Relaxed structures: SnSi3Ge6

Hydrostatic pressure was applied to SnSi3Ge6. The atoms and the lattice relaxed at each pressure.

SnSi3Ge6 (Cm), at 2 GPa, relaxed in HSE06:
{"group": "Cm", "cell": {"a": 20.73, "b": 3.991, "c": 5.65, "beta": 105.73}, "sites": [["Ge", "2a", 0.1021, 0, 0.8449], ["Ge", "2a", 0.2001, 0, 0.2046], ["Ge", "2a", 0.202, 0.5, 0.4577], ["Ge", "2a", 0.3002, 0.5, 0.8162], ["Ge", "2a", 0.3931, 0, 0.3983], ["Ge", "2a", 0.398, 0.5, 0.6513], ["Si", "2a", 0.0007, 0, 0.969], ["Si", "2a", 0.1057, 0.5, 0.6109], ["Si", "2a", 0.2972, 0, 0.0527], ["Sn", "2a", 0.0009, 0.5, 0.2444]]}

SnSi3Ge6 (Cm), at 2 GPa, relaxed in PBEsol:
{"group": "Cm", "cell": {"a": 20.68, "b": 3.984, "c": 5.632, "beta": 105.71}, "sites": [["Ge", "2a", 0.1022, 0, 0.8448], ["Ge", "2a", 0.2, 0, 0.2048], ["Ge", "2a", 0.2022, 0.5, 0.4577], ["Ge", "2a", 0.3003, 0.5, 0.8167], ["Ge", "2a", 0.3928, 0, 0.3982], ["Ge", "2a", 0.3979, 0.5, 0.6512], ["Si", "2a", 0.0007, 0, 0.9684], ["Si", "2a", 0.106, 0.5, 0.6113], ["Si", "2a", 0.297, 0, 0.0522], ["Sn", "2a", 0.0009, 0.5, 0.2447]]}

SnSi3Ge6 (Cm), at 2 GPa, relaxed in r2SCAN:
{"group": "Cm", "cell": {"a": 20.713, "b": 3.989, "c": 5.642, "beta": 105.72}, "sites": [["Ge", "2a", 0.1022, 0, 0.8453], ["Ge", "2a", 0.2002, 0, 0.2048], ["Ge", "2a", 0.2021, 0.5, 0.4577], ["Ge", "2a", 0.3002, 0.5, 0.8161], ["Ge", "2a", 0.3929, 0, 0.3983], ["Ge", "2a", 0.3979, 0.5, 0.651], ["Si", "2a", 0.0007, 0, 0.9683], ["Si", "2a", 0.106, 0.5, 0.6116], ["Si", "2a", 0.2971, 0, 0.0524], ["Sn", "2a", 0.0009, 0.5, 0.2446]]}

SnSi3Ge6 (Cm), at 4 GPa, relaxed in HSE06:
{"group": "Cm", "cell": {"a": 20.575, "b": 3.961, "c": 5.608, "beta": 105.73}, "sites": [["Ge", "2a", 0.1021, 0, 0.845], ["Ge", "2a", 0.2001, 0, 0.2047], ["Ge", "2a", 0.2021, 0.5, 0.4577], ["Ge", "2a", 0.3003, 0.5, 0.8163], ["Ge", "2a", 0.393, 0, 0.3982], ["Ge", "2a", 0.3979, 0.5, 0.6512], ["Si", "2a", 0.0007, 0, 0.9687], ["Si", "2a", 0.1058, 0.5, 0.6111], ["Si", "2a", 0.2971, 0, 0.0523], ["Sn", "2a", 0.0009, 0.5, 0.2449]]}

SnSi3Ge6 (Cm), at 4 GPa, relaxed in PBEsol:
{"group": "Cm", "cell": {"a": 20.518, "b": 3.953, "c": 5.588, "beta": 105.71}, "sites": [["Ge", "2a", 0.1022, 0, 0.8448], ["Ge", "2a", 0.2, 0, 0.2049], ["Ge", "2a", 0.2024, 0.5, 0.4577], ["Ge", "2a", 0.3004, 0.5, 0.8169], ["Ge", "2a", 0.3926, 0, 0.398], ["Ge", "2a", 0.3979, 0.5, 0.6511], ["Si", "2a", 0.0007, 0, 0.9681], ["Si", "2a", 0.1061, 0.5, 0.6116], ["Si", "2a", 0.2968, 0, 0.0517], ["Sn", "2a", 0.0009, 0.5, 0.2453]]}

SnSi3Ge6 (Cm), at 4 GPa, relaxed in r2SCAN:
{"group": "Cm", "cell": {"a": 20.556, "b": 3.958, "c": 5.599, "beta": 105.71}, "sites": [["Ge", "2a", 0.1022, 0, 0.8453], ["Ge", "2a", 0.2001, 0, 0.2049], ["Ge", "2a", 0.2022, 0.5, 0.4576], ["Ge", "2a", 0.3003, 0.5, 0.8162], ["Ge", "2a", 0.3927, 0, 0.3981], ["Ge", "2a", 0.3979, 0.5, 0.6509], ["Si", "2a", 0.0007, 0, 0.968], ["Si", "2a", 0.1061, 0.5, 0.6118], ["Si", "2a", 0.297, 0, 0.052], ["Sn", "2a", 0.0009, 0.5, 0.2451]]}

SnSi3Ge6 (Cm), at 8 GPa, relaxed in HSE06:
{"group": "Cm", "cell": {"a": 20.306, "b": 3.908, "c": 5.534, "beta": 105.72}, "sites": [["Ge", "2a", 0.1022, 0, 0.845], ["Ge", "2a", 0.1999, 0, 0.2048], ["Ge", "2a", 0.2024, 0.5, 0.4577], ["Ge", "2a", 0.3004, 0.5, 0.8166], ["Ge", "2a", 0.3927, 0, 0.3979], ["Ge", "2a", 0.3979, 0.5, 0.6511], ["Si", "2a", 0.0007, 0, 0.9682], ["Si", "2a", 0.106, 0.5, 0.6115], ["Si", "2a", 0.2968, 0, 0.0516], ["Sn", "2a", 0.0009, 0.5, 0.2457]]}

SnSi3Ge6 (Cm), at 8 GPa, relaxed in PBEsol:
{"group": "Cm", "cell": {"a": 20.239, "b": 3.898, "c": 5.511, "beta": 105.7}, "sites": [["Ge", "2a", 0.1023, 0, 0.8448], ["Ge", "2a", 0.1998, 0, 0.205], ["Ge", "2a", 0.2027, 0.5, 0.4578], ["Ge", "2a", 0.3005, 0.5, 0.8172], ["Ge", "2a", 0.3924, 0, 0.3976], ["Ge", "2a", 0.3979, 0.5, 0.6509], ["Si", "2a", 0.0007, 0, 0.9676], ["Si", "2a", 0.1063, 0.5, 0.6119], ["Si", "2a", 0.2965, 0, 0.0509], ["Sn", "2a", 0.0009, 0.5, 0.2463]]}

SnSi3Ge6 (Cm), at 8 GPa, relaxed in r2SCAN:
{"group": "Cm", "cell": {"a": 20.286, "b": 3.905, "c": 5.525, "beta": 105.7}, "sites": [["Ge", "2a", 0.1023, 0, 0.8454], ["Ge", "2a", 0.2, 0, 0.205], ["Ge", "2a", 0.2024, 0.5, 0.4576], ["Ge", "2a", 0.3004, 0.5, 0.8164], ["Ge", "2a", 0.3925, 0, 0.3979], ["Ge", "2a", 0.3978, 0.5, 0.6508], ["Si", "2a", 0.0007, 0, 0.9674], ["Si", "2a", 0.1063, 0.5, 0.6122], ["Si", "2a", 0.2968, 0, 0.0513], ["Sn", "2a", 0.0009, 0.5, 0.2461]]}
